Relaxed structures from a DFT study of Al on Mo's site in MoTe2 (P63/mmc)

They can include metastable forms and reference structures, such as a clean host or a free molecule. Learned potentials proposed many of the starting structures, and made any amorphous part.

A periodic cell (1 Al, 17 Mo and 36 Te atoms, net moment 3 μB), relaxed in HSE06:
54
Lattice="10.6266 0 0 5.3133 9.2029 0 0 0 14.1809" pbc="T T T"
Te 5.332 0.99 1.66
Te 8.903 7.194 1.693
Te 12.382 7.2 1.674
Te 1.856 0.934 1.782
Te 3.512 4.072 1.841
Te 7.097 4.092 1.783
Te 10.592 4.219 1.771
Te 5.323 7.149 1.774
Te 8.845 1.013 1.931
Mo 3.703 1.94 3.545
Mo 6.914 2.034 3.546
Al 10.931 2.243 3.543
Mo 5.339 5.12 3.545
Mo 8.803 5.279 3.544
Mo 12.388 5.302 3.544
Mo 14.103 8.032 3.546
Mo 7.178 8.053 3.544
Mo 10.664 8.212 3.545
Te 8.842 1.011 5.164
Te 3.511 4.072 5.249
Te 1.855 0.933 5.306
Te 7.098 4.092 5.306
Te 10.592 4.216 5.315
Te 5.324 7.148 5.317
Te 5.331 0.988 5.43
Te 8.903 7.193 5.396
Te 12.381 7.196 5.416
Te 3.548 2.05 8.863
Te 7.095 2.049 8.863
Te 10.633 2.05 8.864
Te 5.317 5.114 8.863
Te 8.859 5.115 8.864
Te 12.405 5.115 8.862
Te 7.088 8.182 8.864
Te 10.634 8.187 8.872
Te 14.178 8.188 8.862
Mo 1.783 1.029 10.634
Mo 5.326 1.037 10.636
Mo 8.868 1.031 10.635
Mo 3.55 4.096 10.635
Mo 7.094 4.096 10.635
Mo 10.637 4.1 10.635
Mo 5.323 7.164 10.635
Mo 8.862 7.163 10.635
Mo 12.415 7.163 10.634
Te 3.547 2.049 12.408
Te 7.096 2.049 12.408
Te 10.634 2.049 12.405
Te 5.317 5.114 12.407
Te 8.859 5.115 12.406
Te 12.405 5.115 12.407
Te 7.089 8.182 12.405
Te 10.636 8.183 12.398
Te 14.178 8.187 12.406

A periodic cell (1 Al, 17 Mo and 36 Te atoms, charge -1, net moment 2 μB), relaxed in HSE06:
54
Lattice="10.6266 0 0 5.3133 9.2029 0 0 0 14.1809" pbc="T T T"
Te 5.331 0.99 1.674
Te 8.886 7.183 1.688
Te 12.379 7.199 1.683
Te 1.838 0.969 1.798
Te 8.813 0.996 1.812
Te 3.506 4.07 1.836
Te 7.096 4.08 1.788
Te 10.611 4.185 1.795
Te 5.31 7.163 1.783
Mo 3.704 1.942 3.542
Mo 6.943 2.007 3.542
Al 10.672 2.087 3.542
Mo 5.331 5.119 3.542
Mo 8.804 5.272 3.542
Mo 12.389 5.307 3.542
Mo 7.182 8.06 3.542
Mo 14.087 8.076 3.543
Mo 10.639 8.197 3.542
Te 3.506 4.071 5.247
Te 1.838 0.968 5.285
Te 8.813 0.995 5.274
Te 7.097 4.079 5.294
Te 10.611 4.184 5.29
Te 5.31 7.163 5.302
Te 5.333 0.989 5.41
Te 8.886 7.182 5.396
Te 12.379 7.197 5.401
Te 3.54 2.045 8.857
Te 7.085 2.044 8.857
Te 10.626 2.045 8.861
Te 5.31 5.111 8.862
Te 8.853 5.11 8.857
Te 12.396 5.11 8.855
Te 7.081 8.18 8.857
Te 10.625 8.182 8.869
Te 14.169 8.182 8.856
Mo 1.778 1.023 10.631
Mo 5.316 1.035 10.633
Mo 8.856 1.024 10.632
Mo 3.54 4.09 10.632
Mo 7.089 4.091 10.632
Mo 10.629 4.099 10.632
Mo 5.315 7.163 10.632
Mo 8.851 7.157 10.632
Mo 12.409 7.157 10.631
Te 3.538 2.044 12.409
Te 7.087 2.044 12.408
Te 10.626 2.044 12.402
Te 5.31 5.11 12.402
Te 8.853 5.11 12.407
Te 12.397 5.11 12.407
Te 7.081 8.18 12.407
Te 10.627 8.178 12.395
Te 14.169 8.181 12.407

A periodic cell (1 Al, 17 Mo and 36 Te atoms, charge -2, net moment 1 μB), relaxed in HSE06:
54
Lattice="10.6266 0 0 5.3133 9.2029 0 0 0 14.1809" pbc="T T T"
Te 5.333 0.99 1.669
Te 8.889 7.193 1.688
Te 12.377 7.203 1.685
Te 1.82 0.973 1.8
Te 8.823 1.004 1.817
Te 3.499 4.066 1.843
Te 7.104 4.078 1.801
Te 10.607 4.184 1.79
Te 5.314 7.153 1.788
Mo 3.712 1.922 3.543
Mo 6.944 1.986 3.54
Al 10.678 2.099 3.541
Mo 5.329 5.111 3.542
Mo 8.824 5.284 3.541
Mo 12.373 5.307 3.541
Mo 7.186 8.06 3.542
Mo 14.078 8.08 3.543
Mo 10.634 8.213 3.542
Te 3.498 4.067 5.24
Te 1.821 0.972 5.284
Te 8.824 1.003 5.266
Te 7.105 4.077 5.28
Te 10.607 4.181 5.292
Te 5.315 7.152 5.297
Te 5.335 0.99 5.415
Te 8.89 7.192 5.396
Te 12.377 7.2 5.399
Te 3.539 2.044 8.854
Te 7.087 2.043 8.855
Te 10.626 2.046 8.861
Te 5.309 5.109 8.859
Te 8.853 5.111 8.854
Te 12.395 5.11 8.853
Te 7.079 8.179 8.854
Te 10.624 8.181 8.868
Te 14.171 8.184 8.853
Mo 1.78 1.021 10.631
Mo 5.316 1.035 10.634
Mo 8.856 1.024 10.632
Mo 3.539 4.089 10.632
Mo 7.089 4.09 10.632
Mo 10.629 4.102 10.634
Mo 5.315 7.162 10.632
Mo 8.849 7.156 10.632
Mo 12.41 7.156 10.631
Te 3.537 2.043 12.412
Te 7.089 2.043 12.412
Te 10.627 2.045 12.404
Te 5.309 5.109 12.405
Te 8.851 5.11 12.41
Te 12.397 5.111 12.411
Te 7.08 8.18 12.41
Te 10.626 8.177 12.396
Te 14.17 8.182 12.41

A periodic cell (1 Al, 17 Mo and 36 Te atoms, charge -3), relaxed in HSE06:
54
Lattice="10.6266 0 0 5.3133 9.2029 0 0 0 14.1809" pbc="T T T"
Te 5.312 0.997 1.706
Te 12.373 7.179 1.717
Te 1.798 0.972 1.813
Te 8.799 0.989 1.841
Te 3.493 4.064 1.838
Te 7.072 4.095 1.795
Te 10.598 4.152 1.803
Te 5.308 7.138 1.792
Te 8.867 7.171 1.765
Mo 3.654 1.954 3.554
Mo 6.925 2.037 3.55
Al 10.657 2.076 3.554
Mo 5.303 5.107 3.553
Mo 8.814 5.198 3.552
Mo 12.366 5.252 3.552
Mo 14.096 8.047 3.555
Mo 7.122 8.093 3.555
Mo 10.64 8.198 3.553
Te 1.804 0.969 5.298
Te 8.801 0.988 5.261
Te 3.493 4.067 5.268
Te 7.073 4.093 5.307
Te 10.598 4.148 5.302
Te 5.308 7.136 5.319
Te 8.868 7.17 5.341
Te 5.315 0.997 5.399
Te 12.373 7.177 5.389
Te 3.539 2.044 8.855
Te 7.089 2.043 8.856
Te 10.626 2.046 8.868
Te 5.31 5.111 8.864
Te 8.854 5.112 8.856
Te 12.395 5.11 8.855
Te 7.081 8.177 8.854
Te 10.625 8.182 8.874
Te 14.171 8.184 8.853
Mo 1.784 1.018 10.636
Mo 5.316 1.04 10.64
Mo 8.852 1.021 10.638
Mo 3.536 4.088 10.638
Mo 7.092 4.089 10.638
Mo 10.628 4.107 10.64
Mo 5.315 7.166 10.638
Mo 8.847 7.155 10.638
Mo 12.413 7.155 10.637
Te 3.537 2.043 12.421
Te 7.089 2.043 12.423
Te 10.627 2.044 12.409
Te 5.311 5.11 12.412
Te 8.851 5.112 12.421
Te 12.397 5.111 12.42
Te 7.082 8.18 12.42
Te 10.627 8.179 12.403
Te 14.169 8.184 12.42

A periodic cell (1 Al, 17 Mo and 36 Te atoms, charge +1, net moment 2 μB), relaxed in HSE06:
54
Lattice="10.6266 0 0 5.3133 9.2029 0 0 0 14.1809" pbc="T T T"
Te 8.891 7.186 1.642
Te 5.312 0.985 1.673
Te 12.366 7.188 1.684
Te 1.848 0.903 1.779
Te 3.515 4.078 1.829
Te 7.092 4.086 1.765
Te 10.563 4.239 1.773
Te 5.317 7.149 1.764
Te 8.845 1.014 1.92
Mo 3.677 1.948 3.543
Mo 6.916 2.039 3.542
Al 10.94 2.247 3.542
Mo 5.354 5.123 3.542
Mo 8.742 5.319 3.543
Mo 12.39 5.278 3.542
Mo 7.194 7.993 3.541
Mo 14.102 8.035 3.543
Mo 10.615 8.182 3.542
Te 8.846 1.015 5.163
Te 1.849 0.902 5.306
Te 3.516 4.077 5.256
Te 7.093 4.085 5.319
Te 10.563 4.237 5.312
Te 5.318 7.149 5.322
Te 5.312 0.984 5.411
Te 8.89 7.186 5.442
Te 12.366 7.186 5.401
Te 3.535 2.042 8.86
Te 7.082 2.041 8.861
Te 10.621 2.042 8.861
Te 5.302 5.106 8.862
Te 8.845 5.107 8.864
Te 12.392 5.108 8.859
Te 7.074 8.174 8.864
Te 10.622 8.18 8.871
Te 14.165 8.18 8.86
Mo 1.77 1.023 10.631
Mo 5.312 1.031 10.632
Mo 8.856 1.024 10.632
Mo 3.537 4.088 10.632
Mo 7.08 4.088 10.632
Mo 10.625 4.092 10.632
Mo 5.309 7.156 10.632
Mo 8.85 7.156 10.631
Mo 12.403 7.155 10.631
Te 3.534 2.042 12.404
Te 7.083 2.04 12.404
Te 10.621 2.042 12.402
Te 5.303 5.105 12.402
Te 8.845 5.107 12.399
Te 12.392 5.108 12.403
Te 7.075 8.174 12.4
Te 10.623 8.177 12.392
Te 14.164 8.179 12.402

A periodic cell (1 Al, 17 Mo and 36 Te atoms, net moment 1 μB), relaxed in HSE06:
54
Lattice="10.6266 0 0 5.3133 9.2029 0 0 0 14.1809" pbc="T T T"
Te 1.833 0.894 1.738
Te 5.292 0.989 1.675
Te 10.549 4.218 1.729
Te 8.895 7.185 1.707
Te 12.355 7.164 1.685
Te 3.531 4.087 1.84
Te 7.082 4.099 1.762
Te 5.322 7.14 1.757
Te 8.934 1.061 2.134
Mo 3.637 1.949 3.545
Mo 6.873 2.071 3.545
Al 11.459 2.537 3.544
Mo 5.363 5.137 3.545
Mo 8.791 5.247 3.545
Mo 12.357 5.239 3.545
Mo 7.16 8.048 3.544
Mo 14.097 7.977 3.545
Mo 10.648 8.204 3.545
Te 8.932 1.064 4.956
Te 3.531 4.087 5.25
Te 7.083 4.099 5.327
Te 5.321 7.139 5.333
Te 1.833 0.892 5.35
Te 5.291 0.988 5.414
Te 10.55 4.216 5.362
Te 8.896 7.184 5.382
Te 12.356 7.164 5.405
Te 3.538 2.045 8.864
Te 7.087 2.042 8.864
Te 10.621 2.043 8.863
Te 5.307 5.108 8.861
Te 8.848 5.111 8.866
Te 12.396 5.109 8.862
Te 7.077 8.175 8.866
Te 10.625 8.181 8.869
Te 14.168 8.184 8.862
Mo 1.771 1.025 10.635
Mo 5.316 1.03 10.636
Mo 8.86 1.026 10.635
Mo 3.542 4.092 10.635
Mo 7.083 4.09 10.635
Mo 10.628 4.092 10.635
Mo 5.312 7.157 10.635
Mo 8.855 7.16 10.635
Mo 12.404 7.159 10.634
Te 3.537 2.045 12.408
Te 7.088 2.041 12.408
Te 10.622 2.042 12.407
Te 5.307 5.108 12.409
Te 8.848 5.109 12.404
Te 12.396 5.109 12.407
Te 7.079 8.175 12.403
Te 10.627 8.178 12.4
Te 14.167 8.183 12.406

A periodic cell (MoTe2), relaxed in DD-RSH-CAM:
{"group": "P2_1/m", "cell": {"a": 3.542, "b": 14.181, "c": 3.542, "beta": 120.0}, "sites": [["Mo", "2e", 0.1656, 0.75, 0.3337], ["Te", "4f", 0.1665, 0.1248, 0.3335]]}
